Computed properties of HfZrTiTeSe5 (Cm)

HfZrTiTeSe5 was derived from HfZrTiS6 (Cm; itself made from HfS2 by substitution) by replacing S by Te, then replacing 83.3% of the Te by Se in an ordered pattern.

How was it computed?
The geometry is from r2SCAN+D3(BJ) (VASP, 450 eV cutoff) under symmetry constraints. Single-point runs followed with optPBE-vdW (VASP). Values from rev-vdW-DF2 (VASP) follow a separate relaxation.

Computing times, on virtual CPUs of a shared Intel Xeon server
Method | k-points | One run
r2SCAN+D3(BJ) (VASP) | 9×9×4 | not given
r2SCAN+D3(BJ) (GPAW) | 9×9×4 | 8.9 min on 8 CPUs
rev-vdW-DF2 (VASP) | 9×9×4 | not given
optPBE-vdW (VASP) | 9×9×4 | not given
One run is the wall time to compute the 9-atom cell from scratch, at fixed geometry with those k-points, plus any analysis of its bands, orbitals and charges, which differs between methods.

optPBE-vdW is a nonlocal van der Waals functional whose exchange was fitted to molecular dimers. The density of states is a broadened average over interpolated bands, and can be 20% or more from the value at the Fermi level itself.

Where are the atoms?
The crystal is monoclinic (Cm). Its primitive cell in JSON:
{"lattice_angstrom": [[-3.7273, 0.0, 0.0], [1.8637, 7.1247, -0.0652], [0.0, -2.674, -8.5577]], "species": ["Se", "Se", "Se", "Se", "Se", "Te", "Ti", "Zr", "Hf"], "fractional": [[0.309, 0.618, 0.3665], [0.0303, 0.0606, 0.3053], [0.9638, 0.9276, 0.69], [0.7034, 0.4068, 0.6433], [0.6372, 0.2744, 0.0224], [0.3479, 0.6958, 0.9759], [0.334, 0.6681, 0.6609], [0.6701, 0.3402, 0.3388], [0.0043, 0.0086, 0.9969]]}

What is known of its stability?
Its r2SCAN+D3(BJ) energy of mixing from HfZrTiTe6 and HfZrTiSe6 in the Cm structure is +10 meV/atom.

What does the calculation predict?
Property | r2SCAN+D3(BJ) | rev-vdW-DF2 | optPBE-vdW
Formation energy (eV/atom) | −1.372 | −1.188 | n/a
Volume per atom (Å³) | 25.32 | 24.91 | n/a
Density of states within 0.4 eV of E_F (states/eV per atom) | 0.24 | 0.32 | 0.31

It has no band gap in r2SCAN+D3(BJ).